Relaxed structures: NiRhCu8

In NiRhCu8, every Rh atom was replaced by Co or Pt. Each began in the structure of NiRhCu8, and the atoms and the lattice relaxed within its symmetry.

NiRhCu8 (P2/m), relaxed in r2SCAN (our DFT code):
{"group": "P2/m", "cell": {"a": 4.383, "b": 2.557, "c": 10.446, "beta": 97.3}, "sites": [["Cu", "2m", 0.1989, 0, 0.5982], ["Cu", "2m", 0.4084, 0, 0.2013], ["Cu", "2n", 0.098, 0.5, 0.7954], ["Cu", "2n", 0.3026, 0.5, 0.3997], ["Ni", "1e", 0.5, 0.5, 0], ["Rh", "1a", 0, 0, 0]]}

NiRhCu8 (P2/m), relaxed in AM05 (VASP):
{"group": "P2/m", "cell": {"a": 4.37, "b": 2.542, "c": 10.417, "beta": 97.47}, "sites": [["Cu", "2m", 0.199, 0, 0.5984], ["Cu", "2m", 0.4077, 0, 0.201], ["Cu", "2n", 0.0983, 0.5, 0.7959], ["Cu", "2n", 0.3023, 0.5, 0.3997], ["Ni", "1e", 0.5, 0.5, 0], ["Rh", "1a", 0, 0, 0]]}

CoNiCu8 (P2/m), spin-polarized, relaxed in PBEsol (our DFT code):
{"group": "P2/m", "cell": {"a": 4.332, "b": 2.493, "c": 10.387, "beta": 98.32}, "sites": [["Co", "1a", 0, 0, 0], ["Cu", "2m", 0.2001, 0, 0.6006], ["Cu", "2m", 0.3999, 0, 0.1976], ["Cu", "2n", 0.1008, 0.5, 0.8021], ["Cu", "2n", 0.3002, 0.5, 0.3989], ["Ni", "1e", 0.5, 0.5, 0]]}

CoNiCu8 (P2/m), spin-polarized, relaxed in HSE06 (our DFT code):
{"group": "P2/m", "cell": {"a": 4.46, "b": 2.54, "c": 10.68, "beta": 97.53}, "sites": [["Co", "1a", 0, 0, 0], ["Cu", "2m", 0.1973, 0, 0.5993], ["Cu", "2m", 0.4095, 0, 0.2], ["Cu", "2n", 0.09, 0.5, 0.7987], ["Cu", "2n", 0.3032, 0.5, 0.3999], ["Ni", "1e", 0.5, 0.5, 0]]}

NiPtCu8 (P2/m), relaxed in PBEsol (our DFT code):
{"group": "P2/m", "cell": {"a": 4.359, "b": 2.588, "c": 10.422, "beta": 97.15}, "sites": [["Cu", "2m", 0.1995, 0, 0.5978], ["Cu", "2m", 0.4061, 0, 0.2035], ["Cu", "2n", 0.1012, 0.5, 0.7931], ["Cu", "2n", 0.302, 0.5, 0.4007], ["Ni", "1e", 0.5, 0.5, 0], ["Pt", "1a", 0, 0, 0]]}

NiPtCu8 (P2/m), relaxed in AM05 (VASP):
{"group": "P2/m", "cell": {"a": 4.357, "b": 2.585, "c": 10.425, "beta": 97.12}, "sites": [["Cu", "2m", 0.1997, 0, 0.598], ["Cu", "2m", 0.4057, 0, 0.2031], ["Cu", "2n", 0.1014, 0.5, 0.7936], ["Cu", "2n", 0.3018, 0.5, 0.4006], ["Ni", "1e", 0.5, 0.5, 0], ["Pt", "1a", 0, 0, 0]]}

NiPtCu8 (P2/m), relaxed in HSE06 (our DFT code):
{"group": "P2/m", "cell": {"a": 4.43, "b": 2.608, "c": 10.636, "beta": 97.36}, "sites": [["Cu", "2m", 0.1997, 0, 0.5989], ["Cu", "2m", 0.4071, 0, 0.2015], ["Cu", "2n", 0.1002, 0.5, 0.7955], ["Cu", "2n", 0.3015, 0.5, 0.4], ["Ni", "1e", 0.5, 0.5, 0], ["Pt", "1a", 0, 0, 0]]}
